Orthorhombic PtNiV2O6 from first principles

The starting structure is that of Pt3NiO6 (Pbam), with the Pt on one of its sites replaced by V.

VASP relaxed the atoms and the lattice in PBE+U, with PBE PAW potentials (O, V_pv, Ni_pv, Pt), a 520 eV cutoff, Gaussian smearing of 0.05 eV, U = 3.25 eV on V d, U = 6.2 eV on Ni d and 3×2×8 k-points along the computed cell's own vectors. r2SCAN was run once at that geometry, with no U, from the same starting spins. The spins are collinear and spin–orbit coupling is left out, so no moment has an orbital part. An atom's moment is the part within a sphere round it, so the atoms' moments needn't add up to the cell's. In a test, such moments on V to Ni lay typically 0.2 to 0.4 μB from measured ordered moments. In a test, a search of spin orders like the one below ended with antiparallel spins for three in four known antiferromagnets, and with parallel ones for seven in eight ferromagnets.

Computing times, on virtual CPUs of a shared Intel Xeon server
Method | k-points | Work | Runs | Total CPU time
PBE+U (VASP) | 3×2×8 | 1 cell of 20 atoms, relaxed | 10 | 9.8 h
r2SCAN (VASP) | 3×2×8 | 1 cell of 20 atoms, fixed geometry | 1 | 41 min
A total includes any relaxation, mostly from another method's geometry, and further runs for band edges, spin states, other properties or references, whose cells and meshes can differ.

In a metal, r2SCAN tends to overstate moments. The PBE+U formation energy is against the pure elements, each relaxed by the same method but with no U on V or Ni. It includes the fitted corrections of Wang et al. (2021) that the Materials Project uses: −0.687 eV for each O, −1.700 eV for each V and −2.541 eV for each Ni. In a test on known compounds, such values lay typically 0.05 eV per atom from measured enthalpies, and over 0.18 in one case of ten. It doesn't show whether the crystal is stable against other compounds.

Net spin moment of the 20-atom cell: PBE+U gives 8.44 μB, r2SCAN gives 8.50 μB
Formation energy: PBE+U gives −1.841 eV/atom
Volume: PBE+U gives 10.99 Å³ per atom

In PBE+U the state given has parallel spins, and no gap or one of under 0.1 eV. Its spins started with sizes of 3 μB on V and 3 μB on Ni. The crystal was first relaxed from a start with parallel spins, and two other patterns of signs were then tried at that geometry. The first state is the one given. The nearest other had antiparallel spins that cancel, and lay 10 meV per atom of Ni or V above it. An order that wasn't tried may lie lower. The relaxation kept the symmetry of the atoms and their starting spins. Any distortions of under 0.02 Å were then averaged out.

The crystal is orthorhombic, Pbam (No. 55), with a = 7.394 Å, b = 9.908 Å, c = 2.999 Å. These and the sites are of the conventional cell, and the computed one has 20 atoms.

Element | Site | Position | Spin moment in PBE+U (μB) | Spin moment in r2SCAN (μB)
O | 4h | 0.4471, 0.3595, 1/2 | −0.04 | −0.01
O | 4g | 0.1372, 0.3310, 0 | −0.04 | −0.03
O | 4g | 0.2682, 0.1091, 0 | −0.01 | 0.02
V | 4h | 0.2520, 0.2480, 1/2 | 1.22 | 1.19
Ni | 2a | 0, 0, 0 | 1.78 | 1.63
Pt | 2c | 0, 1/2, 0 | 0.05 | 0.11